Relaxed structures from a DFT study of interstitial Ni in ZrO2 (Pca21)

They can include metastable forms and reference structures, such as a clean host or a free molecule. Learned potentials proposed many of the starting structures, and made any amorphous part.

A periodic cell (NiO128Zr64, charge +2, atomic moments summing to 1.9 μB), relaxed in r2SCAN:
193
Lattice="0 10.1442 10.1948 0 10.1442 -10.1948 -10.5722 10.1442 0" pbc="T T T"
O -0.9 10.031 -9.028
O -3.833 15.003 -8.907
O -6.483 15.389 -8.912
O -1.85 12.901 -8.467
O -7.131 18.056 -8.389
Zr -8.067 16.397 -7.674
Zr -2.84 11.381 -7.572
Zr -5.44 14.041 -7.64
Zr -0.158 8.87 -7.407
O -1.454 10.296 -6.396
O -4.062 15.033 -6.357
O -6.719 15.427 -6.372
O -9.355 20.144 -6.347
O -8.725 17.492 -5.955
O -0.736 13.001 -5.861
O -3.375 12.357 -5.822
O -5.997 13.041 -5.822
O -3.361 17.421 -5.846
O -6.002 18.084 -5.807
O -8.637 22.498 -5.831
O -0.765 7.918 -5.709
Zr -2.535 8.949 -5.071
Zr -5.157 11.34 -5.082
Zr -7.758 14.031 -5.11
Zr -2.473 14.057 -5.093
Zr -10.391 16.347 -5.08
Zr -5.116 16.397 -5.088
Zr -7.756 19.104 -5.093
Zr -10.406 21.495 -5.088
O -1.219 5.264 -3.816
O -3.872 9.971 -3.81
O -6.513 10.33 -3.819
O -1.218 10.329 -3.838
O -9.137 15.03 -3.829
O -3.847 15.031 -3.811
O -6.495 15.388 -3.82
O -1.209 15.4 -3.821
O -9.137 20.098 -3.818
O -3.853 20.095 -3.802
O -6.498 20.472 -3.812
O -9.138 25.183 -3.82
O -4.563 12.334 -3.267
O -7.208 13.006 -3.285
O -1.91 13.012 -3.298
O -9.842 17.401 -3.292
O -4.563 17.399 -3.269
O -7.21 18.084 -3.295
O -1.928 18.092 -3.307
O -9.844 22.474 -3.287
O -7.212 23.171 -3.271
O -1.953 7.976 -3.231
Zr -0.156 3.895 -2.571
Zr -5.409 8.972 -2.584
Zr -0.147 8.957 -2.562
Zr -8.086 11.342 -2.558
Zr -2.778 11.317 -2.559
Zr -0.158 14.008 -2.573
Zr -2.797 6.26 -2.544
Zr -5.431 14.029 -2.547
Zr -8.077 16.4 -2.539
Zr -2.799 16.403 -2.549
Zr -5.436 19.104 -2.547
Zr -8.068 21.457 -2.547
O -1.412 5.257 -1.272
O -4.033 9.942 -1.269
O -1.395 10.333 -1.279
O -6.649 10.367 -1.279
O -9.344 15.02 -1.276
O -4.056 15.022 -1.269
O -6.697 15.398 -1.272
O -1.425 15.354 -1.28
O -9.335 20.091 -1.274
O -6.697 20.474 -1.262
O -9.318 25.154 -1.294
O -4.077 20.085 -1.239
O -0.712 2.893 -0.774
O -5.916 7.922 -0.769
O -0.766 17.956 -0.817
O -3.319 7.232 -0.706
O -0.678 7.948 -0.731
O -8.619 12.331 -0.741
O -3.313 12.322 -0.738
O -5.97 13.032 -0.722
O -0.678 13.029 -0.724
O -8.622 17.393 -0.721
O -3.344 17.395 -0.727
O -5.992 18.082 -0.739
O -8.617 22.47 -0.726
O -3.348 22.476 -0.731
O -5.976 23.172 -0.724
O -8.693 27.639 -0.641
Zr -2.476 3.886 -0.022
Zr -5.083 6.217 0.006
Zr -2.448 8.95 -0.009
Zr -7.492 8.979 0.015
Zr -5.06 11.35 -0.004
Zr -10.389 11.45 0.02
Zr -7.74 14.04 -0.007
Zr -2.485 14.008 0.009
Zr -10.398 16.393 -0.002
Zr -5.12 16.392 -0.006
Zr -7.748 19.095 0.001
Zr -2.506 19.083 0.03
Zr -10.391 21.461 -0.007
Zr -5.105 21.473 0.007
Zr -7.732 24.151 -0.006
Zr -10.438 26.344 -0.036
Ni -10.014 28.982 0.226
O -1.204 5.216 1.281
O -8.929 9.957 1.264
O -3.792 9.95 1.292
O -6.363 10.304 1.299
O -1.178 10.315 1.274
O -9.13 15.01 1.28
O -3.855 15.027 1.28
O -6.495 15.396 1.279
O -1.21 15.365 1.285
O -9.115 20.097 1.28
O -3.77 20.148 1.31
O -6.456 20.456 1.288
O -9.141 25.174 1.269
O -9.909 27.601 1.709
O -4.539 7.245 1.813
O -1.899 7.934 1.819
O -9.822 12.326 1.821
O -4.531 12.349 1.811
O -7.185 13.002 1.799
O -1.909 13.01 1.823
O -9.849 17.388 1.826
O -4.575 17.418 1.803
O -7.211 18.095 1.833
O -9.845 22.47 1.829
O -4.57 22.494 1.838
O -7.205 23.164 1.821
O -1.958 18.068 1.882
Zr -0.137 3.888 2.548
Zr -2.782 6.255 2.543
Zr -0.138 8.95 2.542
Zr -2.774 11.321 2.549
Zr -5.433 14.026 2.543
Zr -8.079 16.397 2.544
Zr -8.072 21.462 2.544
Zr -5.371 8.931 2.588
Zr -8.034 11.337 2.569
Zr -0.152 13.997 2.569
Zr -2.811 16.386 2.558
Zr -5.439 19.089 2.57
O -1.412 5.25 3.824
O -4.05 9.966 3.847
O -6.7 10.312 3.837
O -1.404 10.328 3.821
O -9.352 15.025 3.829
O -4.07 15.021 3.834
O -6.705 15.396 3.829
O -1.415 15.402 3.835
O -9.341 20.096 3.833
O -6.72 20.476 3.838
O -9.331 25.181 3.815
O -4.101 20.114 3.86
O -0.702 7.956 4.38
O -3.343 12.333 4.378
O -5.998 13.012 4.361
O -0.701 13.031 4.384
O -8.631 17.4 4.376
O -3.378 17.406 4.369
O -6.005 18.096 4.383
O -8.635 22.483 4.364
Zr -2.481 8.965 5.08
Zr -5.113 11.336 5.111
Zr -7.761 14.036 5.098
Zr -2.491 14.028 5.104
Zr -10.399 16.405 5.094
Zr -5.127 16.39 5.095
Zr -7.77 19.1 5.097
Zr -10.395 21.474 5.082
O -1.224 10.347 6.354
O -3.867 15.03 6.381
O -6.512 15.418 6.387
O -9.154 20.1 6.39
O -4.575 12.335 6.925
O -1.93 13.027 6.923
O -9.844 17.414 6.92
O -4.559 17.418 6.901
O -7.21 18.109 6.947
O -9.849 22.478 6.917
Zr -0.195 8.974 7.561
Zr -5.447 14.032 7.638
Zr -8.08 16.411 7.633
Zr -2.798 11.323 7.656
O -1.454 10.284 8.919
O -4.057 15.014 8.925
O -6.711 15.424 8.937
O -9.417 20.08 8.96

A periodic cell (NiO128Zr64, charge +4), relaxed in r2SCAN:
193
Lattice="0 10.1442 10.1948 0 10.1442 -10.1948 -10.5722 10.1442 0" pbc="T T T"
O -1.031 10.232 -8.862
O -3.841 15.047 -8.92
O -6.474 15.443 -8.908
O -1.905 12.982 -8.426
O -7.154 18.155 -8.379
Zr -2.788 11.352 -7.596
Zr -5.428 14.039 -7.648
Zr -8.045 16.41 -7.645
Zr -0.209 8.846 -7.496
O -9.367 20.183 -6.463
O -4.054 15.04 -6.365
O -6.705 15.415 -6.367
O -1.468 10.29 -6.315
O -6.705 20.385 -6.347
O -8.707 17.466 -5.912
O -5.994 18.062 -5.865
O -0.754 7.903 -5.775
O -3.371 12.336 -5.806
O -5.984 13.038 -5.81
O -0.761 13.006 -5.844
O -3.35 17.429 -5.841
O -8.738 22.541 -5.628
Zr -2.533 8.932 -5.06
Zr -5.131 11.334 -5.083
Zr -7.746 14.028 -5.105
Zr -2.478 14.046 -5.097
Zr -10.391 16.35 -5.073
Zr -5.106 16.403 -5.103
Zr -7.763 19.065 -5.084
Zr -10.49 21.477 -5.066
O -9.154 20.092 -3.865
O -1.205 5.261 -3.806
O -3.871 9.958 -3.809
O -1.231 10.305 -3.804
O -9.132 15.03 -3.815
O -3.868 15.015 -3.807
O -6.489 15.399 -3.831
O -1.223 15.398 -3.809
O -3.857 20.108 -3.815
O -6.496 20.474 -3.821
O -9.151 25.161 -3.808
O -6.505 10.329 -3.744
O -7.184 13.023 -3.258
O -1.899 13.006 -3.312
O -9.822 17.416 -3.294
O -4.558 17.409 -3.277
O -7.187 18.09 -3.31
O -1.924 18.096 -3.275
O -7.175 23.165 -3.314
O -1.921 7.954 -3.241
O -4.558 12.323 -3.236
O -9.89 22.433 -3.208
Zr -8.125 11.318 -2.651
Zr -0.162 3.896 -2.554
Zr -5.405 8.907 -2.565
Zr -0.127 8.97 -2.557
Zr -2.742 11.315 -2.595
Zr -5.402 14.051 -2.611
Zr -8.072 16.431 -2.572
Zr -2.792 16.409 -2.554
Zr -8.074 21.47 -2.566
Zr -2.773 6.247 -2.539
Zr -0.146 14.017 -2.533
Zr -5.417 19.123 -2.541
O -1.4 5.258 -1.262
O -3.984 9.913 -1.283
O -1.376 10.347 -1.261
O -9.339 15.056 -1.277
O -6.636 15.399 -1.305
O -1.406 15.418 -1.266
O -9.309 20.087 -1.283
O -4.047 20.103 -1.254
O -6.684 20.485 -1.27
O -9.332 25.172 -1.267
O -4.066 14.991 -1.249
O -6.834 10.437 -1.134
O -3.238 12.398 -0.801
O -0.711 18.084 -0.751
O -3.34 22.511 -0.757
O -8.647 27.534 -0.81
O -0.638 2.895 -0.721
O -3.332 7.268 -0.73
O -5.99 8.002 -0.729
O -0.652 7.958 -0.737
O -8.585 12.445 -0.737
O -0.659 13.056 -0.699
O -8.587 17.378 -0.715
O -3.328 17.405 -0.726
O -5.973 18.096 -0.738
O -8.592 22.487 -0.74
O -5.971 23.187 -0.715
O -6.086 12.848 -0.55
Zr -2.467 3.894 0.002
Zr -5.085 6.252 -0.005
Zr -7.772 8.788 0.027
Zr -2.385 8.926 0.001
Zr -4.727 11.311 0.021
Zr -2.409 14.084 0.017
Zr -7.794 14.3 -0.035
Zr -10.408 16.425 0.022
Zr -5.066 16.439 -0.004
Zr -7.733 19.115 -0.003
Zr -2.44 19.1 0.018
Zr -10.356 21.482 -0.009
Zr -5.09 21.485 0.011
Zr -7.75 24.183 0.005
Zr -10.399 26.545 -0.03
Zr -10.436 11.363 0.075
Ni -7.303 11.597 0.241
O -8.586 10.486 1.067
O -1.2 5.254 1.285
O -3.682 9.993 1.312
O -1.123 10.341 1.302
O -6.206 10.48 1.264
O -9.123 15.078 1.303
O -3.811 15.062 1.283
O -6.48 15.371 1.276
O -1.159 15.434 1.3
O -9.085 20.121 1.279
O -3.769 20.134 1.302
O -6.449 20.474 1.293
O -9.117 25.254 1.29
O -7.301 12.914 1.58
O -9.701 27.785 1.638
O -4.528 7.302 1.794
O -1.867 7.932 1.804
O -4.413 12.421 1.784
O -1.862 13.044 1.813
O -9.822 17.426 1.826
O -4.548 17.419 1.821
O -7.184 18.097 1.829
O -1.905 18.056 1.84
O -9.799 22.508 1.814
O -4.55 22.493 1.834
O -7.195 23.194 1.832
O -9.871 12.362 1.943
Zr -2.776 6.265 2.548
Zr -5.374 14.045 2.516
Zr -0.117 14.028 2.548
Zr -0.166 3.902 2.571
Zr -5.372 8.952 2.576
Zr -0.115 8.97 2.556
Zr -2.691 11.372 2.611
Zr -2.783 16.389 2.565
Zr -8.071 16.451 2.591
Zr -5.415 19.114 2.558
Zr -8.053 21.482 2.554
Zr -8.026 11.513 2.924
O -1.421 5.266 3.84
O -4.053 9.985 3.843
O -9.336 15.026 3.846
O -4.076 14.986 3.825
O -6.666 15.376 3.823
O -1.407 15.391 3.847
O -9.328 20.106 3.831
O -9.324 25.192 3.828
O -1.397 10.322 3.866
O -4.081 20.099 3.856
O -6.698 20.48 3.865
O -6.219 12.833 4.073
O -0.695 7.951 4.374
O -3.395 12.371 4.377
O -0.719 12.999 4.352
O -8.621 17.396 4.394
O -3.36 17.381 4.37
O -5.993 18.086 4.372
O -8.632 22.475 4.398
Zr -2.459 8.946 5.12
Zr -5.113 11.319 5.105
Zr -2.465 14.029 5.118
Zr -7.749 14.112 5.142
Zr -10.423 16.408 5.112
Zr -5.112 16.393 5.08
Zr -7.748 19.094 5.098
Zr -10.406 21.461 5.092
O -1.204 10.341 6.41
O -3.848 15.047 6.376
O -6.487 15.399 6.372
O -9.149 20.084 6.364
O -4.56 12.36 6.872
O -1.908 13.028 6.928
O -9.851 17.41 6.917
O -4.55 17.424 6.897
O -7.191 18.098 6.935
O -9.838 22.489 6.93
Zr -8.084 16.384 7.618
Zr -0.151 8.965 7.669
Zr -2.79 11.322 7.656
Zr -5.421 14.027 7.673
O -4.046 15.044 8.926
O -6.692 15.423 8.927
O -1.436 10.356 8.979
O -9.399 20.151 8.951

A periodic cell (NiO128Zr64), relaxed in r2SCAN:
193
Lattice="0 10.1442 10.1948 0 10.1442 -10.1948 -10.5722 10.1442 0" pbc="T T T"
O -1.243 10.285 -8.991
O -3.859 15.024 -8.916
O -6.502 15.415 -8.919
O -9.144 20.122 -8.942
O -7.219 18.104 -8.368
O -1.916 13.023 -8.326
Zr -0.136 8.936 -7.651
Zr -2.96 11.327 -7.658
Ni -0.447 11.595 -7.584
Zr -5.459 14.061 -7.648
Zr -8.086 16.404 -7.649
O -1.392 10.395 -6.413
O -4.067 15.04 -6.369
O -6.705 15.403 -6.37
O -9.26 19.977 -6.321
O -0.705 7.969 -5.824
O -3.368 12.341 -5.828
O -5.995 13.029 -5.831
O -8.617 17.371 -5.802
O -3.355 17.416 -5.829
O -5.986 18.096 -5.831
O -8.597 22.477 -5.821
O -0.676 13.161 -5.649
Zr -2.467 8.973 -5.104
Zr -5.138 11.336 -5.087
Zr -7.769 14.037 -5.106
Zr -2.476 14.045 -5.088
Zr -10.402 16.403 -5.102
Zr -5.121 16.401 -5.098
Zr -7.74 19.092 -5.096
Zr -10.352 21.482 -5.096
O -1.211 5.263 -3.818
O -3.857 9.958 -3.825
O -6.501 10.325 -3.824
O -1.212 10.339 -3.839
O -9.148 15.027 -3.816
O -3.867 15.037 -3.813
O -6.505 15.406 -3.816
O -1.228 15.434 -3.807
O -9.129 20.112 -3.807
O -3.858 20.107 -3.829
O -6.494 20.474 -3.82
O -9.139 25.185 -3.816
O -1.94 7.962 -3.287
O -4.586 12.331 -3.27
O -7.211 13.02 -3.299
O -9.865 17.412 -3.274
O -4.575 17.412 -3.278
O -7.215 18.093 -3.254
O -1.94 18.104 -3.284
O -9.842 22.496 -3.252
O -7.21 23.179 -3.274
O -1.957 13.049 -3.237
Zr -0.162 3.886 -2.555
Zr -2.796 6.255 -2.552
Zr -5.442 8.96 -2.553
Zr -0.158 8.973 -2.564
Zr -8.08 11.323 -2.583
Zr -2.803 11.332 -2.553
Zr -0.168 14.041 -2.564
Zr -5.446 19.102 -2.553
Zr -8.085 21.484 -2.551
Zr -5.451 14.035 -2.549
Zr -8.094 16.398 -2.548
Zr -2.805 16.402 -2.549
O -1.428 5.252 -1.266
O -4.066 9.958 -1.274
O -6.711 10.329 -1.278
O -1.424 10.334 -1.281
O -9.366 15.028 -1.26
O -4.077 15.03 -1.267
O -6.725 15.395 -1.265
O -1.428 15.405 -1.266
O -9.354 20.105 -1.271
O -4.065 20.101 -1.284
O -6.71 20.476 -1.276
O -9.356 25.173 -1.274
O -8.633 12.337 -0.791
O -0.728 2.857 -0.749
O -3.347 7.262 -0.727
O -5.991 7.953 -0.729
O -0.711 7.959 -0.737
O -3.352 12.33 -0.721
O -6.001 13.026 -0.726
O -0.703 13.032 -0.725
O -8.644 17.412 -0.727
O -3.357 17.397 -0.721
O -5.994 18.101 -0.718
O -0.714 18.092 -0.746
O -8.627 22.474 -0.711
O -3.354 22.468 -0.715
O -6 23.172 -0.737
O -8.631 27.546 -0.724
Zr -10.385 11.304 -0.091
Zr -2.472 3.876 0.002
Zr -5.117 6.255 -0.01
Zr -7.758 8.957 -0.006
Zr -2.48 8.965 -0.009
Zr -5.127 11.33 -0.005
Zr -7.776 14.02 0.014
Zr -2.481 14.032 -0.008
Zr -10.41 16.411 -0.005
Zr -5.131 16.398 0.002
Zr -7.772 19.112 -0.014
Zr -2.482 19.099 -0.024
Zr -10.411 21.479 -0.008
Zr -5.146 21.463 -0.037
Zr -7.77 24.18 -0.005
Zr -10.41 26.542 -0.015
O -1.221 5.266 1.28
O -3.86 9.957 1.272
O -6.503 10.329 1.274
O -1.219 10.336 1.267
O -3.854 15.03 1.279
O -9.128 15.08 1.288
O -6.498 15.402 1.285
O -1.212 15.408 1.276
O -9.149 20.104 1.271
O -3.916 20.071 1.26
O -6.52 20.489 1.273
O -9.144 25.176 1.276
O -9.742 12.498 1.647
O -4.578 7.265 1.815
O -1.934 7.964 1.823
O -4.569 12.335 1.82
O -7.191 13.014 1.828
O -1.93 13.033 1.821
O -9.865 17.419 1.828
O -4.585 17.397 1.838
O -7.225 18.111 1.817
O -1.93 18.096 1.818
O -9.865 22.48 1.823
O -4.617 22.496 1.793
O -7.229 23.189 1.829
O -9.843 27.551 1.806
Zr -2.815 6.272 2.538
Zr -5.444 8.971 2.539
Zr -0.159 8.973 2.54
Zr -2.803 11.333 2.536
Zr -5.439 14.031 2.546
Zr -0.159 14.038 2.54
Zr -2.8 16.404 2.542
Zr -5.469 19.094 2.537
Zr -8.094 21.48 2.537
Zr -0.143 3.998 2.601
Zr -8.106 11.315 2.562
Zr -8.074 16.418 2.551
O -1.419 5.315 3.83
O -4.059 9.96 3.82
O -6.683 10.345 3.823
O -1.423 10.341 3.813
O -4.058 15.039 3.829
O -9.328 15.063 3.845
O -6.702 15.412 3.831
O -1.42 15.415 3.826
O -9.351 20.111 3.815
O -4.082 20.1 3.826
O -6.714 20.481 3.823
O -9.354 25.169 3.824
O -0.698 7.978 4.384
O -3.347 12.339 4.368
O -5.975 13.046 4.385
O -0.707 13.036 4.367
O -8.639 17.423 4.372
O -3.345 17.42 4.382
O -5.998 18.096 4.368
O -8.634 22.482 4.371
Zr -2.481 8.972 5.081
Zr -5.121 11.332 5.086
Zr -7.749 14.044 5.104
Zr -2.478 14.037 5.088
Zr -10.409 16.423 5.112
Zr -5.114 16.405 5.092
Zr -7.767 19.11 5.088
Zr -10.412 21.478 5.079
O -1.22 10.338 6.354
O -3.851 15.034 6.377
O -6.495 15.41 6.375
O -9.15 20.101 6.354
O -4.576 12.336 6.925
O -1.936 13.03 6.912
O -9.858 17.408 6.925
O -4.575 17.404 6.927
O -7.217 18.101 6.919
O -9.866 22.473 6.911
Zr -0.173 8.958 7.615
Zr -2.804 11.333 7.63
Zr -5.44 14.037 7.639
Zr -8.083 16.403 7.646
O -1.42 10.322 8.882
O -4.06 15.023 8.927
O -6.705 15.405 8.924
O -9.341 20.08 8.89

A periodic cell (NiO128Zr64, charge -2), relaxed in r2SCAN:
193
Lattice="0 10.1442 10.1948 0 10.1442 -10.1948 -10.5722 10.1442 0" pbc="T T T"
O -1.219 10.318 -8.988
O -3.842 15.019 -8.926
O -6.49 15.408 -8.927
O -1.888 13.014 -8.372
O -7.204 18.094 -8.391
Ni -0.384 11.772 -7.916
Zr -5.433 14.04 -7.672
Zr -8.089 16.415 -7.652
Zr -0.158 9.01 -7.63
Zr -2.837 11.294 -7.588
O -4.048 15.029 -6.378
O -6.684 15.401 -6.38
O -1.527 10.149 -6.311
O -9.245 19.921 -6.33
O -5.971 13.026 -5.863
O -0.705 7.894 -5.806
O -3.311 12.327 -5.782
O -8.585 17.337 -5.788
O -3.34 17.4 -5.829
O -5.974 18.095 -5.841
O -8.6 22.467 -5.774
O -0.662 13.231 -5.569
Zr -10.441 21.482 -5.229
Zr -5.123 11.348 -5.096
Zr -7.75 14.037 -5.125
Zr -2.472 14.074 -5.071
Zr -10.383 16.393 -5.101
Zr -5.116 16.397 -5.105
Zr -7.737 19.096 -5.11
Zr -2.519 8.891 -5.042
O -6.483 10.3 -3.864
O -1.205 5.25 -3.829
O -3.869 9.963 -3.809
O -1.233 10.347 -3.826
O -9.119 15.002 -3.803
O -3.875 15.045 -3.804
O -6.498 15.402 -3.816
O -1.232 15.458 -3.802
O -9.155 20.103 -3.836
O -3.859 20.104 -3.836
O -6.504 20.473 -3.837
O -9.134 25.184 -3.812
O -7.174 12.989 -3.366
O -4.587 12.33 -3.255
O -9.86 17.398 -3.265
O -4.576 17.419 -3.287
O -1.948 18.107 -3.287
O -9.858 22.487 -3.256
O -7.211 23.182 -3.252
O -1.92 7.944 -3.235
O -1.98 13.081 -3.199
O -7.214 18.09 -3.247
Zr -8.063 11.295 -2.67
Zr -0.14 3.876 -2.575
Zr -2.792 6.23 -2.551
Zr -5.43 8.953 -2.568
Zr -0.145 8.983 -2.584
Zr -2.792 11.335 -2.562
Zr -0.161 14.028 -2.579
Zr -5.449 19.108 -2.558
Zr -8.116 21.477 -2.585
Zr -5.479 14.031 -2.523
Zr -8.083 16.383 -2.525
Zr -2.812 16.407 -2.541
O -1.425 5.251 -1.279
O -4.05 9.944 -1.278
O -6.691 10.326 -1.325
O -1.412 10.342 -1.28
O -4.083 15.027 -1.267
O -1.433 15.411 -1.265
O -9.347 20.109 -1.29
O -4.058 20.103 -1.281
O -6.702 20.484 -1.29
O -9.36 25.174 -1.273
O -9.396 15.026 -1.243
O -6.75 15.367 -1.248
O -8.607 12.34 -0.992
O -0.75 2.837 -0.831
O -5.977 7.94 -0.753
O -0.703 18.089 -0.769
O -3.338 7.254 -0.73
O -0.692 7.973 -0.718
O -3.344 12.328 -0.719
O -6.015 13.011 -0.694
O -0.691 13.036 -0.722
O -8.633 17.426 -0.731
O -3.358 17.406 -0.725
O -5.986 18.095 -0.727
O -8.623 22.476 -0.723
O -3.348 22.481 -0.743
O -5.98 23.178 -0.716
O -8.617 27.538 -0.721
Zr -10.321 11.331 -0.173
Zr -2.448 3.88 -0.013
Zr -5.112 6.255 -0.007
Zr -7.746 8.97 -0.032
Zr -2.463 8.961 -0.024
Zr -5.121 11.315 -0.015
Zr -2.47 14.028 -0.02
Zr -10.4 16.417 0.011
Zr -5.147 16.378 -0.001
Zr -7.759 19.122 -0.034
Zr -2.468 19.1 -0.025
Zr -10.401 21.48 -0.021
Zr -5.106 21.475 -0.014
Zr -7.765 24.179 -0.013
Zr -10.399 26.56 -0.002
Zr -7.857 13.903 0.121
O -9.148 9.969 1.197
O -6.49 10.305 1.227
O -9.136 20.113 1.248
O -1.209 5.26 1.264
O -3.846 9.949 1.266
O -1.209 10.339 1.258
O -9.493 12.708 1.263
O -3.838 15.025 1.268
O -9.087 15.176 1.299
O -6.476 15.383 1.296
O -1.199 15.398 1.268
O -3.869 20.072 1.276
O -6.496 20.492 1.259
O -9.132 25.176 1.275
O -4.568 7.261 1.811
O -1.929 7.962 1.82
O -4.55 12.322 1.814
O -1.92 13.025 1.807
O -9.853 17.447 1.841
O -4.581 17.39 1.826
O -7.208 18.124 1.798
O -1.918 18.078 1.78
O -9.854 22.478 1.812
O -4.562 22.488 1.81
O -7.212 23.18 1.814
O -9.839 27.565 1.82
O -7.139 13.007 1.91
Zr -2.796 6.26 2.524
Zr -5.452 8.983 2.521
Zr -0.155 8.974 2.531
Zr -2.796 11.328 2.521
Zr -5.417 14.017 2.547
Zr -0.15 14.036 2.528
Zr -2.783 16.398 2.522
Zr -5.436 19.11 2.522
Zr -8.078 21.475 2.519
Zr -0.103 3.955 2.639
Zr -8.25 11.347 2.579
Zr -8.039 16.44 2.556
O -1.396 5.33 3.824
O -4.052 9.948 3.808
O -1.424 10.334 3.801
O -6.683 10.352 3.795
O -4.042 15.017 3.825
O -6.677 15.411 3.835
O -1.414 15.389 3.807
O -9.342 20.109 3.782
O -4.119 20.1 3.847
O -6.714 20.475 3.802
O -9.342 25.149 3.82
O -9.281 15.053 3.859
O -0.706 13.019 4.338
O -3.356 17.379 4.344
O -5.994 18.076 4.342
O -8.619 22.476 4.349
O -0.687 7.984 4.392
O -3.342 12.326 4.354
O -5.951 13.057 4.425
O -8.636 17.42 4.375
Zr -10.409 21.468 5.047
Zr -2.483 8.964 5.071
Zr -5.125 11.316 5.067
Zr -7.735 14.038 5.11
Zr -2.47 14.028 5.069
Zr -10.401 16.412 5.102
Zr -5.113 16.38 5.076
Zr -7.749 19.098 5.058
O -1.22 10.336 6.333
O -9.155 20.075 6.304
O -3.85 15.018 6.37
O -6.486 15.406 6.383
O -9.866 22.464 6.844
O -4.578 12.324 6.921
O -1.933 13.02 6.878
O -9.856 17.4 6.924
O -4.547 17.413 6.888
O -7.209 18.093 6.904
Zr -0.175 8.953 7.59
Zr -2.796 11.334 7.619
Zr -5.435 14.02 7.642
Zr -8.081 16.401 7.648
O -9.306 20.052 8.836
O -1.413 10.311 8.863
O -4.06 15.028 8.919
O -6.705 15.399 8.921
